Relaxed structures from a DFT study of interstitial Li in Si (Fd-3m)

They can include metastable forms, forms that only their symmetry keeps from distorting, and reference structures, such as a clean host or a free molecule. Many lattices were held, and may come from another functional.

A supercell with the defect (1 Li and 64 Si atoms, charge +1), relaxed in r2SCAN:
65
Lattice="0 0 10.8796 0 -10.8796 0 10.8796 0 0" pbc="T T T"
Si 0.727 -10.246 0.727
Si 6.117 -10.206 0.686
Si 3.402 -7.473 0.687
Si 8.792 -7.433 0.727
Si 0.686 -4.757 0.687
Si 6.111 -4.751 0.675
Si 3.408 -2.049 0.675
Si 8.833 -2.042 0.686
Si 4.76 -8.84 2.039
Si 2.043 -6.117 2.043
Si 4.76 -3.4 2.044
Si 10.199 -3.4 2.039
Si 7.477 -0.683 2.043
Si 10.199 -8.84 2.059
Si 7.444 -6.084 2.075
Si 2.075 -0.715 2.075
Si 3.409 -10.194 3.409
Si 8.833 -10.206 3.402
Si 0.686 -7.473 3.402
Si 6.111 -7.485 3.409
Si 3.401 -4.759 3.401
Si 8.845 -4.751 3.409
Si 0.674 -2.049 3.409
Si 6.119 -2.041 3.401
Si 2.038 -8.839 4.76
Si 7.481 -8.84 4.76
Si 4.76 -6.116 4.76
Si 10.199 -6.121 4.76
Si 2.043 -3.4 4.76
Si 7.476 -3.4 4.76
Si 4.76 -0.684 4.76
Si 10.199 -0.679 4.76
Si 0.686 -10.206 6.117
Si 6.111 -10.194 6.111
Si 3.408 -7.485 6.111
Si 8.833 -7.473 6.117
Si 0.675 -4.751 6.111
Si 6.119 -4.759 6.119
Si 3.401 -2.041 6.119
Si 8.845 -2.049 6.111
Si 2.074 -6.085 7.445
Si 7.444 -0.715 7.445
Si 4.76 -8.84 7.481
Si 10.199 -8.84 7.461
Si 7.477 -6.117 7.477
Si 4.76 -3.4 7.476
Si 10.199 -3.4 7.481
Si 2.042 -0.683 7.477
Si 3.402 -10.206 8.833
Si 8.793 -10.246 8.793
Si 6.117 -7.473 8.833
Si 0.726 -7.433 8.793
Si 3.409 -4.751 8.845
Si 8.833 -4.757 8.833
Si 0.686 -2.042 8.833
Si 6.111 -2.049 8.845
Si 2.058 -8.84 10.2
Si 7.461 -8.84 10.2
Li 10.199 -8.839 10.2
Si 4.76 -6.121 10.2
Si 10.199 -6.101 10.2
Si 2.038 -3.4 10.2
Si 7.481 -3.4 10.2
Si 4.76 -0.679 10.2
Si 10.2 -0.699 10.2

A supercell with the defect (1 Li and 216 Si atoms, charge +1), relaxed in r2SCAN:
217
Lattice="0 0 16.3194 0 -16.3194 0 16.3194 0 0" pbc="T T T"
Si 0.728 -15.687 0.727
Si 6.123 -15.64 0.68
Si 11.553 -15.647 0.687
Si 3.406 -12.912 0.687
Si 8.837 -12.919 0.68
Si 14.23 -12.87 0.729
Si 0.687 -10.194 0.687
Si 6.121 -10.198 0.681
Si 11.546 -10.186 0.674
Si 3.402 -7.479 0.681
Si 8.837 -7.477 0.679
Si 14.279 -7.477 0.68
Si 0.681 -4.763 0.68
Si 6.122 -4.762 0.679
Si 11.558 -4.761 0.681
Si 3.413 -2.053 0.673
Si 8.839 -2.042 0.681
Si 14.272 -2.046 0.687
Si 4.765 -14.28 2.041
Si 10.194 -14.278 2.041
Si 2.043 -11.555 2.044
Si 7.479 -11.558 2.042
Si 4.761 -8.838 2.041
Si 10.192 -8.832 2.044
Si 15.638 -8.834 2.041
Si 2.041 -6.12 2.041
Si 7.479 -6.119 2.042
Si 12.918 -6.119 2.042
Si 4.766 -3.406 2.043
Si 10.198 -3.401 2.041
Si 15.64 -3.405 2.041
Si 7.48 -0.681 2.041
Si 12.915 -0.683 2.044
Si 15.639 -14.279 2.061
Si 12.879 -11.519 2.08
Si 2.078 -0.718 2.078
Si 3.413 -15.634 3.412
Si 8.838 -15.641 3.401
Si 14.272 -15.646 3.406
Si 0.687 -12.912 3.406
Si 6.121 -12.918 3.401
Si 11.546 -12.925 3.413
Si 3.404 -10.196 3.403
Si 8.837 -10.198 3.401
Si 14.285 -10.186 3.413
Si 0.682 -7.478 3.401
Si 6.12 -7.479 3.4
Si 11.558 -7.477 3.401
Si 3.401 -4.762 3.401
Si 8.839 -4.76 3.4
Si 14.278 -4.761 3.401
Si 0.674 -2.053 3.412
Si 6.122 -2.041 3.401
Si 11.556 -2.044 3.403
Si 2.04 -14.28 4.765
Si 7.479 -14.279 4.761
Si 12.918 -14.278 4.765
Si 4.761 -11.559 4.761
Si 10.192 -11.555 4.767
Si 15.638 -11.558 4.765
Si 2.04 -8.838 4.761
Si 7.478 -8.838 4.761
Si 12.915 -8.832 4.767
Si 4.76 -6.12 4.761
Si 10.198 -6.118 4.761
Si 15.639 -6.119 4.761
Si 2.043 -3.406 4.766
Si 7.48 -3.401 4.761
Si 12.919 -3.401 4.761
Si 4.766 -0.683 4.766
Si 10.198 -0.68 4.761
Si 15.64 -0.68 4.765
Si 0.681 -15.64 6.122
Si 6.122 -15.64 6.122
Si 11.558 -15.641 6.121
Si 3.402 -12.918 6.121
Si 8.837 -12.92 6.122
Si 14.279 -12.919 6.123
Si 0.682 -10.198 6.121
Si 6.12 -10.199 6.12
Si 11.558 -10.198 6.122
Si 3.401 -7.479 6.12
Si 8.839 -7.479 6.12
Si 14.28 -7.477 6.122
Si 0.68 -4.763 6.122
Si 6.12 -4.76 6.12
Si 11.559 -4.76 6.12
Si 3.401 -2.042 6.121
Si 8.839 -2.041 6.12
Si 14.278 -2.042 6.121
Si 4.76 -14.279 7.48
Si 10.199 -14.279 7.48
Si 15.639 -14.279 7.48
Si 2.041 -11.558 7.48
Si 7.479 -11.558 7.48
Si 12.918 -11.558 7.481
Si 4.76 -8.838 7.479
Si 10.198 -8.838 7.481
Si 15.639 -8.839 7.48
Si 2.041 -6.12 7.48
Si 7.479 -6.119 7.48
Si 12.918 -6.119 7.48
Si 4.761 -3.401 7.48
Si 10.198 -3.401 7.479
Si 15.639 -3.4 7.48
Si 2.041 -0.681 7.48
Si 7.48 -0.681 7.48
Si 12.918 -0.681 7.48
Si 3.402 -15.642 8.838
Si 8.838 -15.64 8.837
Si 14.279 -15.64 8.836
Si 0.681 -12.919 8.837
Si 6.122 -12.92 8.837
Si 11.558 -12.918 8.838
Si 3.401 -10.199 8.837
Si 8.839 -10.199 8.839
Si 14.278 -10.198 8.838
Si 0.68 -7.478 8.837
Si 6.12 -7.48 8.839
Si 11.559 -7.479 8.839
Si 3.401 -4.761 8.838
Si 8.84 -4.761 8.839
Si 14.28 -4.762 8.837
Si 0.682 -2.042 8.838
Si 6.121 -2.041 8.838
Si 11.559 -2.041 8.837
Si 2.041 -14.279 10.194
Si 7.48 -14.279 10.199
Si 12.919 -14.28 10.195
Si 4.766 -11.556 10.194
Si 10.198 -11.559 10.199
Si 15.64 -11.559 10.195
Si 2.043 -8.833 10.194
Si 7.48 -8.838 10.199
Si 12.919 -8.838 10.199
Si 4.761 -6.119 10.199
Si 10.198 -6.12 10.199
Si 15.639 -6.12 10.199
Si 2.04 -3.401 10.198
Si 7.479 -3.401 10.199
Si 12.916 -3.406 10.194
Si 4.761 -0.681 10.198
Si 10.193 -0.683 10.194
Si 15.639 -0.681 10.194
Si 11.547 -15.634 11.547
Si 3.413 -12.926 11.546
Si 0.674 -10.187 11.547
Si 14.286 -2.053 11.546
Si 0.688 -15.648 11.553
Si 6.122 -15.642 11.557
Si 8.839 -12.918 11.558
Si 14.272 -12.912 11.553
Si 6.122 -10.199 11.558
Si 11.556 -10.196 11.556
Si 3.401 -7.478 11.558
Si 8.839 -7.479 11.558
Si 14.278 -7.479 11.558
Si 0.682 -4.762 11.557
Si 6.121 -4.761 11.558
Si 11.559 -4.762 11.558
Si 3.404 -2.045 11.555
Si 8.838 -2.042 11.558
Si 4.765 -14.279 12.919
Si 10.194 -14.28 12.919
Si 15.64 -14.28 12.898
Si 7.48 -11.558 12.919
Si 12.915 -11.555 12.916
Si 2.078 -11.521 12.881
Si 4.766 -8.833 12.916
Si 10.198 -8.838 12.919
Si 15.64 -8.834 12.919
Si 2.041 -6.12 12.918
Si 7.48 -6.12 12.918
Si 12.918 -6.12 12.919
Si 4.761 -3.401 12.919
Si 10.193 -3.406 12.916
Si 15.639 -3.405 12.919
Si 2.044 -0.684 12.915
Si 7.479 -0.681 12.918
Si 12.881 -0.718 12.881
Si 14.232 -15.687 14.232
Si 0.728 -12.872 14.232
Si 3.407 -15.648 14.271
Si 8.837 -15.64 14.279
Si 6.123 -12.919 14.279
Si 11.553 -12.912 14.272
Si 3.413 -10.187 14.285
Si 8.838 -10.198 14.278
Si 14.272 -10.194 14.272
Si 0.681 -7.477 14.279
Si 6.122 -7.478 14.279
Si 11.558 -7.478 14.278
Si 3.402 -4.762 14.277
Si 8.838 -4.763 14.279
Si 14.279 -4.763 14.279
Si 11.547 -2.053 14.285
Si 0.688 -2.047 14.271
Si 6.122 -2.042 14.277
Si 2.061 -14.28 15.639
Si 7.479 -14.279 15.64
Si 12.898 -14.279 15.64
Li 15.639 -14.279 15.64
Si 4.765 -11.559 15.639
Si 10.194 -11.558 15.641
Si 15.639 -11.538 15.64
Si 2.04 -8.834 15.639
Si 7.479 -8.839 15.64
Si 12.918 -8.834 15.641
Si 4.76 -6.12 15.64
Si 10.199 -6.119 15.64
Si 15.639 -6.119 15.64
Si 2.041 -3.405 15.64
Si 7.48 -3.4 15.64
Si 12.919 -3.405 15.639
Si 4.765 -0.681 15.64
Si 10.194 -0.68 15.639
Si 15.64 -0.701 15.639

A supercell with the defect (1 Li and 64 Si atoms, charge +1), relaxed in HSE06 with r2SCAN's correction to the forces for the k-mesh:
65
Lattice="0 0 10.8634 0 -10.8634 0 10.8634 0 0" pbc="T T T"
Si 0.726 -10.232 0.724
Si 6.109 -10.192 0.684
Si 3.398 -7.463 0.684
Si 8.781 -7.423 0.724
Si 0.686 -4.751 0.684
Si 6.103 -4.745 0.672
Si 3.404 -2.046 0.672
Si 8.821 -2.04 0.684
Si 4.752 -8.825 2.036
Si 2.039 -6.106 2.041
Si 4.752 -3.394 2.041
Si 10.183 -3.394 2.036
Si 7.464 -0.681 2.04
Si 10.183 -8.825 2.055
Si 7.432 -6.074 2.073
Si 2.071 -0.713 2.074
Si 3.405 -10.179 3.403
Si 8.821 -10.192 3.395
Si 0.686 -7.463 3.396
Si 6.103 -7.475 3.403
Si 3.397 -4.752 3.395
Si 8.833 -4.745 3.402
Si 0.674 -2.047 3.403
Si 6.11 -2.039 3.395
Si 2.034 -8.825 4.754
Si 7.469 -8.825 4.753
Si 4.751 -6.106 4.754
Si 10.183 -6.111 4.753
Si 2.039 -3.394 4.754
Si 7.464 -3.394 4.753
Si 4.751 -0.681 4.754
Si 10.183 -0.676 4.754
Si 0.686 -10.191 6.107
Si 6.102 -10.18 6.1
Si 3.404 -7.475 6.101
Si 8.821 -7.463 6.107
Si 6.11 -4.753 6.108
Si 0.674 -4.745 6.101
Si 3.396 -2.039 6.109
Si 8.833 -2.046 6.101
Si 2.071 -6.074 7.434
Si 7.432 -0.713 7.434
Si 4.751 -8.825 7.471
Si 10.183 -8.825 7.451
Si 7.464 -6.107 7.467
Si 4.751 -3.394 7.466
Si 10.183 -3.393 7.471
Si 2.038 -0.68 7.467
Si 3.398 -10.191 8.819
Si 8.781 -10.232 8.778
Si 6.109 -7.463 8.819
Si 0.726 -7.423 8.779
Si 8.821 -4.752 8.819
Si 3.404 -4.744 8.831
Si 0.686 -2.04 8.819
Si 6.102 -2.047 8.831
Si 2.053 -8.825 10.186
Si 7.45 -8.825 10.185
Li 10.183 -8.826 10.185
Si 4.752 -6.111 10.185
Si 10.183 -6.092 10.186
Si 2.034 -3.393 10.185
Si 7.469 -3.394 10.185
Si 4.751 -0.676 10.185
Si 10.183 -0.696 10.185

A supercell with the defect (1 Li and 64 Si atoms, charge +1), relaxed in PBEsol with r2SCAN's correction to the forces for the k-mesh:
65
Lattice="0 0 10.8716 0 -10.8716 0 10.8716 0 0" pbc="T T T"
Si 0.73 -10.242 0.728
Si 6.115 -10.199 0.684
Si 3.399 -7.469 0.685
Si 8.784 -7.425 0.728
Si 0.686 -4.756 0.684
Si 6.106 -4.747 0.672
Si 3.408 -2.049 0.671
Si 8.828 -2.04 0.684
Si 4.755 -8.832 2.036
Si 2.04 -6.111 2.042
Si 4.755 -3.396 2.043
Si 10.191 -3.396 2.036
Si 7.47 -0.681 2.042
Si 10.191 -8.832 2.054
Si 7.434 -6.075 2.079
Si 2.076 -0.717 2.078
Si 3.408 -10.186 3.406
Si 8.828 -10.199 3.397
Si 0.686 -7.469 3.397
Si 6.106 -7.482 3.406
Si 3.399 -4.756 3.397
Si 8.841 -4.747 3.406
Si 0.673 -2.049 3.406
Si 6.115 -2.04 3.397
Si 2.034 -8.832 4.757
Si 7.476 -8.832 4.757
Si 4.755 -6.11 4.757
Si 10.191 -6.117 4.757
Si 2.041 -3.396 4.757
Si 7.469 -3.396 4.757
Si 4.755 -0.682 4.757
Si 10.191 -0.675 4.757
Si 0.686 -10.198 6.113
Si 6.106 -10.186 6.104
Si 3.408 -7.482 6.105
Si 8.828 -7.469 6.113
Si 6.115 -4.756 6.113
Si 0.674 -4.747 6.105
Si 3.399 -2.04 6.113
Si 8.841 -2.049 6.104
Si 2.076 -6.076 7.436
Si 7.435 -0.717 7.436
Si 4.755 -8.832 7.478
Si 10.191 -8.832 7.459
Si 7.47 -6.111 7.472
Si 4.755 -3.396 7.471
Si 10.191 -3.396 7.478
Si 2.04 -0.681 7.472
Si 3.399 -10.198 8.826
Si 8.784 -10.242 8.782
Si 6.115 -7.469 8.826
Si 0.729 -7.426 8.783
Si 8.828 -4.756 8.826
Si 3.408 -4.747 8.839
Si 0.686 -2.04 8.826
Si 6.106 -2.049 8.839
Si 2.053 -8.832 10.193
Si 7.458 -8.832 10.193
Li 10.192 -8.833 10.192
Si 4.755 -6.117 10.193
Si 10.191 -6.099 10.193
Si 2.034 -3.396 10.193
Si 7.476 -3.396 10.193
Si 4.755 -0.675 10.193
Si 10.191 -0.694 10.193
